Relaxed structures: NbAuAl

Films of NbAuAl with (11-20) faces were cut to different thicknesses. Each has the bulk's composition, and bare surfaces. The in-plane lattice was held at the bulk's, and all atoms relaxed.

The (11-20) surface of NbAuAl (P63/mmc), 4.4 Å film, relaxed in r2SCAN (VASP):
12
Lattice="5.8766 0 0 0 7.68 0 0 0 15.2074" pbc="T T F"
Al 1.469 1.46 6.261
Au 4.407 1.492 6.305
Au 1.469 6.188 6.305
Al 4.407 6.22 6.261
Nb 0 3.84 6.982
Nb 2.938 3.84 6.982
Nb 0 0 8.225
Nb 2.938 0 8.225
Au 1.469 2.348 8.902
Al 4.407 2.38 8.946
Al 1.469 5.3 8.946
Au 4.407 5.332 8.902

The (11-20) surface of NbAuAl (P63/mmc), 4.4 Å film, relaxed in PBEsol (VASP):
12
Lattice="5.8282 0 0 0 7.6466 0 0 0 15.2074" pbc="T T F"
Al 1.457 1.442 6.257
Au 4.371 1.482 6.329
Au 1.457 6.164 6.329
Al 4.371 6.204 6.257
Nb 0 3.823 6.964
Nb 2.914 3.823 6.964
Nb 0 0 8.243
Nb 2.914 0 8.243
Au 1.457 2.341 8.878
Au 4.371 5.306 8.878
Al 4.371 2.381 8.951
Al 1.457 5.266 8.951

The (11-20) surface of NbAuAl (P63/mmc), 6.6 Å film, relaxed in r2SCAN (VASP):
18
Lattice="5.8766 0 0 0 7.68 0 0 0 17.4147" pbc="T T F"
Al 1.469 1.312 6.339
Al 4.407 6.368 6.339
Au 4.407 1.316 6.435
Au 1.469 6.363 6.435
Nb 0 3.84 6.653
Nb 2.938 3.84 6.653
Nb 0 0 8.707
Nb 2.938 0 8.707
Au 1.469 2.454 8.707
Al 4.407 2.535 8.707
Al 1.469 5.145 8.707
Au 4.407 5.226 8.707
Nb 0 3.84 10.762
Nb 2.938 3.84 10.762
Au 4.407 1.316 10.98
Au 1.469 6.363 10.98
Al 1.469 1.312 11.076
Al 4.407 6.368 11.076

The (11-20) surface of NbAuAl (P63/mmc), 6.6 Å film, relaxed in PBEsol (VASP):
18
Lattice="5.8282 0 0 0 7.6466 0 0 0 17.4147" pbc="T T F"
Al 1.457 1.304 6.337
Al 4.371 6.343 6.337
Au 4.371 1.316 6.444
Au 1.457 6.33 6.444
Nb 0 3.823 6.67
Nb 2.914 3.823 6.67
Nb 0 0 8.707
Nb 2.914 0 8.707
Au 1.457 2.438 8.707
Al 4.371 2.52 8.707
Al 1.457 5.126 8.707
Au 4.371 5.208 8.707
Nb 0 3.823 10.745
Nb 2.914 3.823 10.745
Au 4.371 1.316 10.971
Au 1.457 6.33 10.971
Al 1.457 1.304 11.078
Al 4.371 6.343 11.078

The (11-20) surface of NbAuAl (P63/mmc), 8.8 Å film, relaxed in r2SCAN (VASP):
24
Lattice="5.8766 0 0 0 7.68 0 0 0 19.6221" pbc="T T F"
Au 4.407 1.343 6.415
Al 1.469 1.357 6.373
Au 1.469 6.337 6.415
Al 4.407 6.323 6.373
Nb 0 3.84 6.615
Nb 2.938 3.84 6.615
Nb 0 0 8.572
Nb 2.938 0 8.572
Al 4.407 2.583 8.717
Al 1.469 5.097 8.717
Au 1.469 2.538 8.758
Au 4.407 5.142 8.758
Al 1.469 1.257 10.905
Au 4.407 1.302 10.864
Au 1.469 6.378 10.864
Al 4.407 6.423 10.905
Nb 0 3.84 11.05
Nb 2.938 3.84 11.05
Nb 0 0 13.007
Nb 2.938 0 13.007
Au 1.469 2.497 13.207
Al 4.407 2.483 13.249
Al 1.469 5.197 13.249
Au 4.407 5.183 13.207

The (11-20) surface of NbAuAl (P63/mmc), 8.8 Å film, relaxed in PBEsol (VASP):
24
Lattice="5.8282 0 0 0 7.6466 0 0 0 19.6221" pbc="T T F"
Al 1.457 1.339 6.375
Au 4.371 1.342 6.432
Au 1.457 6.305 6.432
Al 4.371 6.308 6.375
Nb 0 3.823 6.621
Nb 2.914 3.823 6.621
Nb 0 0 8.586
Nb 2.914 0 8.586
Au 1.457 2.525 8.75
Al 4.371 2.569 8.725
Al 1.457 5.078 8.725
Au 4.371 5.122 8.75
Al 1.457 1.254 10.897
Au 4.371 1.299 10.873
Au 1.457 6.348 10.873
Al 4.371 6.392 10.897
Nb 0 3.823 11.036
Nb 2.914 3.823 11.036
Nb 0 0 13.001
Nb 2.914 0 13.001
Au 1.457 2.482 13.19
Al 4.371 2.485 13.247
Al 1.457 5.162 13.247
Au 4.371 5.165 13.19
